Relaxed structures: Sn5Ge6C

In Sn5Ge6C, every Sn atom was replaced by Si or Pb. Each began in the structure of Sn5Ge6C, and the atoms and the lattice relaxed within its symmetry.

Sn5Ge6C (Pm), unstable to distortion according to a learned potential, relaxed in PBEsol:
{"group": "Pm", "cell": {"a": 7.182, "b": 4.13, "c": 10.15, "beta": 90.32}, "sites": [["C", "1b", 0.5161, 0.5, 0.7575], ["Ge", "1a", 0.359, 0, 0.0402], ["Ge", "1a", 0.627, 0, 0.7008], ["Ge", "1a", 0.6478, 0, 0.4561], ["Ge", "1a", 0.9852, 0, 0.7484], ["Ge", "1b", 0.5094, 0.5, 0.9553], ["Ge", "1b", 0.8057, 0.5, 0.0857], ["Sn", "1a", 0.3636, 0, 0.297], ["Sn", "1a", 0.9959, 0, 0.0053], ["Sn", "1b", 0.1754, 0.5, 0.4156], ["Sn", "1b", 0.2107, 0.5, 0.6903], ["Sn", "1b", 0.804, 0.5, 0.3477]]}

Sn5Ge6C (Pm), unstable to distortion according to a learned potential, relaxed in HSE12:
{"group": "Pm", "cell": {"a": 7.223, "b": 4.117, "c": 10.138, "beta": 90.39}, "sites": [["C", "1b", 0.5129, 0.5, 0.7586], ["Ge", "1a", 0.3572, 0, 0.0437], ["Ge", "1a", 0.6316, 0, 0.696], ["Ge", "1a", 0.6487, 0, 0.4511], ["Ge", "1a", 0.9861, 0, 0.7502], ["Ge", "1b", 0.5085, 0.5, 0.9573], ["Ge", "1b", 0.8068, 0.5, 0.0846], ["Sn", "1a", 0.3611, 0, 0.3006], ["Sn", "1a", 0.9968, 0, 0.0058], ["Sn", "1b", 0.1732, 0.5, 0.4157], ["Sn", "1b", 0.2094, 0.5, 0.6894], ["Sn", "1b", 0.8078, 0.5, 0.3469]]}

Sn5Ge6C (Pm), unstable to distortion according to a learned potential, relaxed in HSE06:
{"group": "Pm", "cell": {"a": 7.23, "b": 4.133, "c": 10.164, "beta": 90.39}, "sites": [["C", "1b", 0.5135, 0.5, 0.7584], ["Ge", "1a", 0.3576, 0, 0.043], ["Ge", "1a", 0.6305, 0, 0.6975], ["Ge", "1a", 0.6489, 0, 0.4523], ["Ge", "1a", 0.9864, 0, 0.7497], ["Ge", "1b", 0.5084, 0.5, 0.9567], ["Ge", "1b", 0.8066, 0.5, 0.0847], ["Sn", "1a", 0.3615, 0, 0.2999], ["Sn", "1a", 0.9965, 0, 0.0056], ["Sn", "1b", 0.1738, 0.5, 0.4156], ["Sn", "1b", 0.2096, 0.5, 0.6896], ["Sn", "1b", 0.8067, 0.5, 0.3469]]}

Si5Ge6C (Pm), relaxed in PBEsol:
{"group": "Pm", "cell": {"a": 6.593, "b": 3.815, "c": 9.328, "beta": 90.12}, "sites": [["C", "1b", 0.4879, 0.5, 0.7503], ["Ge", "1a", 0.008, 0, 0.7482], ["Ge", "1a", 0.3333, 0, 0.0725], ["Ge", "1a", 0.6312, 0, 0.6848], ["Ge", "1a", 0.66, 0, 0.4251], ["Ge", "1b", 0.4952, 0.5, 0.9671], ["Ge", "1b", 0.8275, 0.5, 0.0848], ["Si", "1a", 0.3331, 0, 0.326], ["Si", "1a", 0.9971, 0, 0.0003], ["Si", "1b", 0.1783, 0.5, 0.4209], ["Si", "1b", 0.2108, 0.5, 0.6756], ["Si", "1b", 0.8375, 0.5, 0.3446]]}

Si5Ge6C (Pm), relaxed in HSE12:
{"group": "Pm", "cell": {"a": 6.593, "b": 3.809, "c": 9.327, "beta": 90.18}, "sites": [["C", "1b", 0.488, 0.5, 0.7505], ["Ge", "1a", 0.009, 0, 0.75], ["Ge", "1a", 0.333, 0, 0.0724], ["Ge", "1a", 0.6336, 0, 0.6835], ["Ge", "1a", 0.66, 0, 0.4241], ["Ge", "1b", 0.4946, 0.5, 0.9677], ["Ge", "1b", 0.8272, 0.5, 0.0841], ["Si", "1a", 0.3328, 0, 0.3263], ["Si", "1a", 0.997, 0, 0.0015], ["Si", "1b", 0.1777, 0.5, 0.4205], ["Si", "1b", 0.2098, 0.5, 0.6755], ["Si", "1b", 0.8371, 0.5, 0.3438]]}

Si5Ge6C (Pm), relaxed in HSE06:
{"group": "Pm", "cell": {"a": 6.605, "b": 3.818, "c": 9.343, "beta": 90.18}, "sites": [["C", "1b", 0.4877, 0.5, 0.7505], ["Ge", "1a", 0.0091, 0, 0.7497], ["Ge", "1a", 0.3329, 0, 0.0726], ["Ge", "1a", 0.6332, 0, 0.6837], ["Ge", "1a", 0.6602, 0, 0.4242], ["Ge", "1b", 0.4945, 0.5, 0.9675], ["Ge", "1b", 0.8273, 0.5, 0.0842], ["Si", "1a", 0.3328, 0, 0.3264], ["Si", "1a", 0.997, 0, 0.0013], ["Si", "1b", 0.1779, 0.5, 0.4206], ["Si", "1b", 0.21, 0.5, 0.6755], ["Si", "1b", 0.8374, 0.5, 0.3439]]}

Pb5Ge6C (Pm), unstable to distortion according to a learned potential, relaxed in PBEsol:
{"group": "Pm", "cell": {"a": 8.249, "b": 3.169, "c": 11.234, "beta": 91.65}, "sites": [["C", "1b", 0.5573, 0.5, 0.2125], ["Ge", "1a", 0.2708, 0, 0.984], ["Ge", "1a", 0.5736, 0, 0.5046], ["Ge", "1a", 0.6486, 0, 0.2854], ["Ge", "1a", 0.9417, 0, 0.3744], ["Ge", "1b", 0.5259, 0.5, 0.04], ["Ge", "1b", 0.7476, 0.5, 0.8816], ["Pb", "1a", 0.4441, 0, 0.7564], ["Pb", "1a", 0.9331, 0, 0.073], ["Pb", "1b", 0.2422, 0.5, 0.5329], ["Pb", "1b", 0.2594, 0.5, 0.2441], ["Pb", "1b", 0.8557, 0.5, 0.6112]]}

Pb5Ge6C (Pm), unstable to distortion according to a learned potential, relaxed in HSE12:
{"group": "Pm", "cell": {"a": 8.355, "b": 3.183, "c": 11.319, "beta": 92.26}, "sites": [["C", "1b", 0.5565, 0.5, 0.214], ["Ge", "1a", 0.2765, 0, 0.9821], ["Ge", "1a", 0.5768, 0, 0.5049], ["Ge", "1a", 0.6446, 0, 0.2873], ["Ge", "1a", 0.9344, 0, 0.3744], ["Ge", "1b", 0.5253, 0.5, 0.0435], ["Ge", "1b", 0.7421, 0.5, 0.8878], ["Pb", "1a", 0.4408, 0, 0.7545], ["Pb", "1a", 0.94, 0, 0.0684], ["Pb", "1b", 0.2434, 0.5, 0.5302], ["Pb", "1b", 0.2635, 0.5, 0.2444], ["Pb", "1b", 0.8562, 0.5, 0.6085]]}

Pb5Ge6C (Pm), unstable to distortion according to a learned potential, relaxed in HSE06:
{"group": "Pm", "cell": {"a": 8.353, "b": 3.189, "c": 11.35, "beta": 92.18}, "sites": [["C", "1b", 0.5572, 0.5, 0.2136], ["Ge", "1a", 0.2762, 0, 0.9824], ["Ge", "1a", 0.5753, 0, 0.5043], ["Ge", "1a", 0.6452, 0, 0.2868], ["Ge", "1a", 0.9356, 0, 0.375], ["Ge", "1b", 0.5256, 0.5, 0.0432], ["Ge", "1b", 0.7428, 0.5, 0.887], ["Pb", "1a", 0.4419, 0, 0.7549], ["Pb", "1a", 0.9397, 0, 0.0693], ["Pb", "1b", 0.2428, 0.5, 0.5305], ["Pb", "1b", 0.2629, 0.5, 0.2443], ["Pb", "1b", 0.8548, 0.5, 0.6086]]}

Pb5Ge6C (Pm), held on the lattice of Sn5Ge6C, relaxed in r2SCAN:
{"group": "Pm", "cell": {"a": 7.224, "b": 4.148, "c": 10.17, "beta": 90.36}, "sites": [["C", "1b", 0.6718, 0.5, 0.8143], ["Ge", "1a", 0.4319, 0, 0.5261], ["Ge", "1a", 0.4615, 0, 0.0618], ["Ge", "1a", 0.7468, 0, 0.7613], ["Ge", "1a", 0.7862, 0, 0.5183], ["Ge", "1b", 0.6431, 0.5, 0.0077], ["Ge", "1b", 0.9749, 0.5, 0.0861], ["Pb", "1a", 0.1128, 0, 0.9126], ["Pb", "1a", 0.1613, 0, 0.2442], ["Pb", "1b", 0.0497, 0.5, 0.4899], ["Pb", "1b", 0.3709, 0.5, 0.7281], ["Pb", "1b", 0.5891, 0.5, 0.3494]]}

Pb5Ge6C (Pm), held on the lattice of Sn5Ge6C, relaxed in PBEsol:
{"group": "Pm", "cell": {"a": 7.214, "b": 4.106, "c": 10.172, "beta": 90.41}, "sites": [["C", "1b", 0.6819, 0.5, 0.8133], ["Ge", "1a", 0.4028, 0, 0.5161], ["Ge", "1a", 0.4675, 0, 0.0755], ["Ge", "1a", 0.7615, 0, 0.5119], ["Ge", "1a", 0.7684, 0, 0.7609], ["Ge", "1b", 0.6481, 0.5, 0.0059], ["Ge", "1b", 0.9791, 0.5, 0.0865], ["Pb", "1a", 0.1281, 0, 0.9123], ["Pb", "1a", 0.1529, 0, 0.2539], ["Pb", "1b", 0.0393, 0.5, 0.5033], ["Pb", "1b", 0.3819, 0.5, 0.726], ["Pb", "1b", 0.5885, 0.5, 0.3345]]}

Pb5Ge6C (Pm), held on the lattice of Sn5Ge6C, relaxed in HSE12:
{"group": "Pm", "cell": {"a": 7.218, "b": 4.119, "c": 10.14, "beta": 90.34}, "sites": [["C", "1b", 0.6671, 0.5, 0.8137], ["Ge", "1a", 0.4422, 0, 0.5311], ["Ge", "1a", 0.4557, 0, 0.0486], ["Ge", "1a", 0.7194, 0, 0.7562], ["Ge", "1a", 0.8012, 0, 0.5188], ["Ge", "1b", 0.6417, 0.5, 0.0078], ["Ge", "1b", 0.9709, 0.5, 0.0922], ["Pb", "1a", 0.0981, 0, 0.915], ["Pb", "1a", 0.1713, 0, 0.2399], ["Pb", "1b", 0.0682, 0.5, 0.4855], ["Pb", "1b", 0.3642, 0.5, 0.7372], ["Pb", "1b", 0.5999, 0.5, 0.354]]}

Pb5Ge6C (Pm), held on the lattice of Sn5Ge6C, relaxed in HSE06:
{"group": "Pm", "cell": {"a": 7.231, "b": 4.128, "c": 10.166, "beta": 90.37}, "sites": [["C", "1b", 0.6687, 0.5, 0.8132], ["Ge", "1a", 0.438, 0, 0.5303], ["Ge", "1a", 0.4565, 0, 0.0504], ["Ge", "1a", 0.7234, 0, 0.7558], ["Ge", "1a", 0.7976, 0, 0.5164], ["Ge", "1b", 0.6427, 0.5, 0.0073], ["Ge", "1b", 0.9717, 0.5, 0.0924], ["Pb", "1a", 0.0989, 0, 0.9153], ["Pb", "1a", 0.1711, 0, 0.2419], ["Pb", "1b", 0.0681, 0.5, 0.4875], ["Pb", "1b", 0.3647, 0.5, 0.7377], ["Pb", "1b", 0.5987, 0.5, 0.3519]]}
